Magnetic moments of Sr3CrMn2O9 (R3m)

The starting structure is that of BaMnO3 (R-3m), with the Mn on one of its sites replaced by Cr, and Ba replaced by Sr.

Method
VASP relaxed the atoms and the lattice in PBE+U, with PBE PAW potentials (O, Cr_pv, Mn_pv, Sr_sv), a 520 eV cutoff, Gaussian smearing of 0.05 eV, U = 3.7 eV on Cr d, U = 3.9 eV on Mn d and 5×5×5 k-points along the computed cell's own vectors. r2SCAN was run once at that geometry, with no U, from the same starting spins. Its potential for Cr has the 3p shell in the core. The spins are collinear and spin–orbit coupling is left out, so no moment has an orbital part. An atom's moment is the part within a sphere round it, so the atoms' moments needn't add up to the cell's. In a test, such moments on V to Ni lay typically 0.2 to 0.4 μB from measured ordered moments. In a test, a search of spin orders like the one below ended with antiparallel spins for three in four known antiferromagnets, and with parallel ones for seven in eight ferromagnets.

Computing times, on virtual CPUs of a shared Intel Xeon server
Method | k-points | Work | Runs | Total CPU time
PBE+U (VASP) | 5×5×5 | 1 cell of 15 atoms, relaxed | 7 | 61 min
r2SCAN (VASP) | 5×5×5 | 1 cell of 15 atoms, fixed geometry | 1 | 42 min
A total includes any relaxation, mostly from another method's geometry, and further runs for band edges, spin states, other properties or references, whose cells and meshes can differ.

A machine-learned potential finds that the relaxed structure, once disturbed, distorts and gains about 5 meV per atom or more. The relaxed crystal lies within 0.1 Å of the higher symmetry R-3m. In a test of crystals so near a higher symmetry, about one in twenty had stopped over 1 meV per atom short of its minimum. The PBE+U formation energy is against the pure elements, each relaxed by the same method but with no U on Cr or Mn. It includes the fitted corrections of Wang et al. (2021) that the Materials Project uses: −0.687 eV for each O, −1.999 eV for each Cr and −1.668 eV for each Mn. In a test on known compounds, such values lay typically 0.05 eV per atom from measured enthalpies, and over 0.18 in one case of ten. It doesn't show whether the crystal is stable against other compounds.

Structure
The crystal is trigonal (R3m). Its 15-atom cell in extended XYZ format, in Å:
15
Lattice="-2.7627 4.7851 0 2.7627 4.7851 0 -2.7627 -1.595 -7.0745" pbc="T T T"
O -1.379 2.394 -0.006
O 1.379 2.394 -0.006
O 0 4.783 -0.006
O 0 4.911 -4.792
O -1.49 2.33 -4.792
O -1.272 7.115 -4.792
O -1.277 5.643 -2.293
O -2.763 3.07 -2.293
O -1.485 0.858 -2.293
Cr 0 6.38 -3.531
Mn 0 6.38 -1.025
Mn -2.763 1.595 -6.044
Sr -2.763 4.785 -4.742
Sr 0 3.19 -2.307
Sr 0 3.19 -7.064

Spin moments in μB, in the same order of atoms:
PBE+U: 0.00 0.00 0.00 0.02 0.02 0.02 −0.06 −0.06 −0.06 2.01 3.01 −2.93 0.00 0.01 0.00
r2SCAN: 0.00 0.00 0.00 0.00 0.00 0.00 −0.02 −0.02 −0.02 1.93 2.78 −2.69 0.00 0.00 0.00

Results
Property | Method and value
Net spin moment of the 15-atom cell | PBE+U gives 2.00 μB, r2SCAN gives 2.00 μB
Formation energy | PBE+U gives −2.496 eV/atom
Volume | PBE+U gives 12.47 Å³ per atom

In PBE+U the state given has antiparallel spins that don't cancel, and a gap at the computed k-points. Its spins started with sizes of 4 μB on Cr and 5 μB on Mn. The crystal was first relaxed from a start with parallel spins, and two other patterns of signs were then tried at that geometry. The lower lay 32 meV per atom of Cr or Mn below the first state, so it was relaxed in its turn and is the one given. The first had parallel spins, with a net moment of 8.00 μB for this cell. An order that wasn't tried may lie lower. The relaxation kept the symmetry of the atoms and their starting spins. Any distortions of under 0.02 Å were then averaged out. The crystal started in the space group R-3m and ended in R3m. That change may belong to this one state at 0 K, and need not be seen in a sample.